Relaxed structures: HfZr2SiC4

Hydrostatic pressure was applied to HfZr2SiC4. The atoms and the lattice relaxed at each pressure.

HfZr2SiC4 (P3m1), relaxed in HSE06 (VASP):
{"group": "P3m1", "cell": {"a": 3.453, "c": 11.39}, "sites": [["C", "1a", 0, 0, 0.7344], ["C", "1b", "1/3", "2/3", 0.5187], ["C", "1b", "1/3", "2/3", 0.9929], ["C", "1c", "2/3", "1/3", 0.2576], ["Hf", "1a", 0, 0, 0.9274], ["Si", "1b", "1/3", "2/3", 0.6846], ["Zr", "1b", "1/3", "2/3", 0.1869], ["Zr", "1c", "2/3", "1/3", 0.4495]]}

HfZr2SiC4 (P3m1), relaxed in PBEsol (GPAW):
{"group": "P3m1", "cell": {"a": 3.435, "c": 11.392}, "sites": [["C", "1a", 0, 0, 0.7341], ["C", "1b", "1/3", "2/3", 0.5186], ["C", "1b", "1/3", "2/3", 0.9939], ["C", "1c", "2/3", "1/3", 0.2578], ["Hf", "1a", 0, 0, 0.9274], ["Si", "1b", "1/3", "2/3", 0.6854], ["Zr", "1b", "1/3", "2/3", 0.1863], ["Zr", "1c", "2/3", "1/3", 0.4485]]}

HfZr2SiC4 (P3m1), at 2.5 GPa, relaxed in HSE06 (VASP):
{"group": "P3m1", "cell": {"a": 3.434, "c": 11.344}, "sites": [["C", "1a", 0, 0, 0.7342], ["C", "1b", "1/3", "2/3", 0.5191], ["C", "1b", "1/3", "2/3", 0.9929], ["C", "1c", "2/3", "1/3", 0.2577], ["Hf", "1a", 0, 0, 0.927], ["Si", "1b", "1/3", "2/3", 0.685], ["Zr", "1b", "1/3", "2/3", 0.1866], ["Zr", "1c", "2/3", "1/3", 0.4495]]}

HfZr2SiC4 (P3m1), at 2.5 GPa, relaxed in PBEsol (GPAW):
{"group": "P3m1", "cell": {"a": 3.416, "c": 11.345}, "sites": [["C", "1a", 0, 0, 0.7337], ["C", "1b", "1/3", "2/3", 0.5191], ["C", "1b", "1/3", "2/3", 0.9938], ["C", "1c", "2/3", "1/3", 0.258], ["Hf", "1a", 0, 0, 0.927], ["Si", "1b", "1/3", "2/3", 0.6858], ["Zr", "1b", "1/3", "2/3", 0.186], ["Zr", "1c", "2/3", "1/3", 0.4486]]}

HfZr2SiC4 (P3m1), at 2.5 GPa, relaxed in r2SCAN (VASP):
{"group": "P3m1", "cell": {"a": 3.441, "c": 11.391}, "sites": [["C", "1a", 0, 0, 0.7343], ["C", "1b", "1/3", "2/3", 0.5199], ["C", "1b", "1/3", "2/3", 0.9924], ["C", "1c", "2/3", "1/3", 0.2578], ["Hf", "1a", 0, 0, 0.9269], ["Si", "1b", "1/3", "2/3", 0.6851], ["Zr", "1b", "1/3", "2/3", 0.1859], ["Zr", "1c", "2/3", "1/3", 0.4496]]}

HfZr2SiC4 (P3m1), at 5 GPa, relaxed in HSE06 (VASP):
{"group": "P3m1", "cell": {"a": 3.417, "c": 11.301}, "sites": [["C", "1a", 0, 0, 0.7339], ["C", "1b", "1/3", "2/3", 0.5195], ["C", "1b", "1/3", "2/3", 0.9928], ["C", "1c", "2/3", "1/3", 0.2578], ["Hf", "1a", 0, 0, 0.9267], ["Si", "1b", "1/3", "2/3", 0.6853], ["Zr", "1b", "1/3", "2/3", 0.1863], ["Zr", "1c", "2/3", "1/3", 0.4495]]}

HfZr2SiC4 (P3m1), at 5 GPa, relaxed in PBEsol (GPAW):
{"group": "P3m1", "cell": {"a": 3.397, "c": 11.303}, "sites": [["C", "1a", 0, 0, 0.7334], ["C", "1b", "1/3", "2/3", 0.5195], ["C", "1b", "1/3", "2/3", 0.9938], ["C", "1c", "2/3", "1/3", 0.2581], ["Hf", "1a", 0, 0, 0.9266], ["Si", "1b", "1/3", "2/3", 0.6862], ["Zr", "1b", "1/3", "2/3", 0.1857], ["Zr", "1c", "2/3", "1/3", 0.4486]]}

HfZr2SiC4 (P3m1), at 5 GPa, relaxed in r2SCAN (VASP):
{"group": "P3m1", "cell": {"a": 3.422, "c": 11.348}, "sites": [["C", "1a", 0, 0, 0.734], ["C", "1b", "1/3", "2/3", 0.5204], ["C", "1b", "1/3", "2/3", 0.9924], ["C", "1c", "2/3", "1/3", 0.258], ["Hf", "1a", 0, 0, 0.9265], ["Si", "1b", "1/3", "2/3", 0.6855], ["Zr", "1b", "1/3", "2/3", 0.1856], ["Zr", "1c", "2/3", "1/3", 0.4496]]}

HfZr2SiC4 (P3m1), at 10 GPa, relaxed in HSE06 (VASP):
{"group": "P3m1", "cell": {"a": 3.383, "c": 11.223}, "sites": [["C", "1a", 0, 0, 0.7335], ["C", "1b", "1/3", "2/3", 0.5203], ["C", "1b", "1/3", "2/3", 0.9927], ["C", "1c", "2/3", "1/3", 0.2581], ["Hf", "1a", 0, 0, 0.9261], ["Si", "1b", "1/3", "2/3", 0.686], ["Zr", "1b", "1/3", "2/3", 0.1858], ["Zr", "1c", "2/3", "1/3", 0.4495]]}

HfZr2SiC4 (P3m1), at 10 GPa, relaxed in PBEsol (GPAW):
{"group": "P3m1", "cell": {"a": 3.363, "c": 11.228}, "sites": [["C", "1a", 0, 0, 0.7329], ["C", "1b", "1/3", "2/3", 0.5204], ["C", "1b", "1/3", "2/3", 0.9938], ["C", "1c", "2/3", "1/3", 0.2585], ["Hf", "1a", 0, 0, 0.9258], ["Si", "1b", "1/3", "2/3", 0.6869], ["Zr", "1b", "1/3", "2/3", 0.1852], ["Zr", "1c", "2/3", "1/3", 0.4486]]}

HfZr2SiC4 (P3m1), at 10 GPa, relaxed in r2SCAN (VASP):
{"group": "P3m1", "cell": {"a": 3.387, "c": 11.271}, "sites": [["C", "1a", 0, 0, 0.7335], ["C", "1b", "1/3", "2/3", 0.5212], ["C", "1b", "1/3", "2/3", 0.9923], ["C", "1c", "2/3", "1/3", 0.2582], ["Hf", "1a", 0, 0, 0.9258], ["Si", "1b", "1/3", "2/3", 0.6862], ["Zr", "1b", "1/3", "2/3", 0.1851], ["Zr", "1c", "2/3", "1/3", 0.4496]]}
